Relaxed structures: Ge2BiSbTe5

One point defect at a time was put into Ge2BiSbTe5: Te vacancy (site 2 of 5); Bi vacancy; F interstitial. The perfect cell has 36 atoms. Its lattice was held, and the atoms relaxed.

A neutral Te vacancy (site 2 of 5) in Ge2BiSbTe5 (Cm), 36-atom cell, relaxed in PBEsol:
35
Lattice="6.741 6.0365 6.6745 6.741 -6.0365 6.6745 6.8489 -6.0365 -6.7993" pbc="T T T"
Sb 8.276 -3.055 -2.903
Te 8.225 -6.036 -2.834
Te 10.899 -9.15 -1.34
Te 10.899 -2.923 -1.34
Ge 13.476 -9.049 -0.096
Te 6.842 -3.031 -0.133
Ge 13.476 -3.024 -0.096
Ge 6.927 -6.036 0.07
Ge 6.568 0 0.07
Te 9.483 -6.036 1.11
Te 9.504 0 1.09
Ge 9.274 -3.075 1.206
Ge 2.504 0 1.346
Te 12.253 -9.094 2.425
Te 12.253 -2.979 2.425
Te 5.447 0 2.568
Bi 12.2 -6.036 2.788
Bi 5.393 -2.997 2.825
Bi 11.795 0 3.036
Sb 15.017 -2.981 3.772
Sb 8.615 0 3.829
Te 15.06 -6.036 3.883
Te 8.298 -3.01 3.94
Te 8.298 3.01 3.94
Sb 8.135 -6.036 4.005
Te 10.88 -6.036 5.448
Te 13.583 -3.006 6.542
Te 6.8 -6.036 6.633
Te 6.822 0 6.603
Te 9.418 -3.02 7.881
Ge 16.015 -2.962 7.881
Te 9.418 3.02 7.881
Ge 9.157 0 8.047
Te 12.257 0 9.173
Bi 12.134 -3.04 9.5

A neutral Bi vacancy in Ge2BiSbTe5 (Cm), 36-atom cell, relaxed in PBEsol:
35
Lattice="6.741 6.0365 6.6745 6.741 -6.0365 6.6745 6.8489 -6.0365 -6.7993" pbc="T T T"
Sb 8.12 -3.089 -2.958
Te 8.643 -6.036 -2.69
Te 10.894 -9.558 -1.236
Te 10.894 -2.515 -1.236
Te 6.816 -3.018 -0.098
Ge 13.329 -9.073 0.013
Ge 13.329 -3 0.013
Te 0.089 0 0.002
Ge 7.031 0 -0.036
Te 9.477 -6.036 1.168
Ge 9.211 -3.086 1.247
Te 9.583 0 1.184
Ge 2.481 0 1.348
Te 12.192 -9.176 2.517
Te 12.192 -2.897 2.517
Te 5.502 0 2.46
Bi 12.253 -6.036 2.715
Bi 5.332 -3.023 2.892
Sb 14.861 -2.948 3.716
Sb 8.281 0 3.783
Sb 8.326 -6.036 3.993
Te 15.06 -6.036 3.965
Te 8.244 -3.018 3.994
Te 8.244 3.018 3.994
Te 10.883 -6.036 5.42
Te 10.829 0 5.359
Te 13.557 -3.019 6.577
Te 6.773 0 6.576
Ge 13.419 0 6.592
Ge 9.362 0 7.665
Te 9.411 -3.04 7.911
Ge 15.952 -2.951 7.921
Te 9.411 3.04 7.911
Te 12.205 0 9.096
Bi 12.073 -3.013 9.567

A neutral F interstitial in Ge2BiSbTe5 (Cm), 36-atom cell, spin-polarized, relaxed in PBEsol:
37
Lattice="6.741 6.0365 6.6745 6.741 -6.0365 6.6745 6.8489 -6.0365 -6.7993" pbc="T T T"
Sb 8.237 -3.009 -2.887
Te 8.332 -6.036 -2.767
Te 10.893 -8.697 -1.277
Te 10.893 -3.376 -1.277
Ge 13.438 -9.059 -0.102
Te 6.836 -3.017 -0.099
Ge 13.438 -3.014 -0.102
Te 9.48 -6.036 1.164
Ge 9.246 -3.005 1.221
Te 9.468 0 1.152
Ge 2.508 0 1.365
Te 5.4 0 2.444
Te 12.268 -9.056 2.455
Te 12.268 -3.017 2.455
Bi 12.173 -6.036 2.757
Bi 12.143 0 2.754
Bi 5.342 -3.024 2.881
Sb 8.184 -6.036 3.793
Sb 14.978 -3.027 3.787
Sb 8.155 0 3.782
Te 15.096 -6.036 3.931
Te 8.261 -3.017 3.988
Te 8.261 3.017 3.988
Te 10.835 -6.036 5.418
Te 10.811 0 5.429
F 18.538 -6.036 5.486
Te 6.787 -6.036 6.622
Ge 13.368 -6.036 6.581
Te 13.577 -3.019 6.576
Te 6.805 0 6.638
Ge 13.347 0 6.614
Te 9.425 -3.032 7.915
Ge 15.987 -3.032 7.896
Te 9.425 3.032 7.915
Ge 9.204 0 7.96
Te 12.212 0 9.16
Bi 12.083 -3.012 9.555
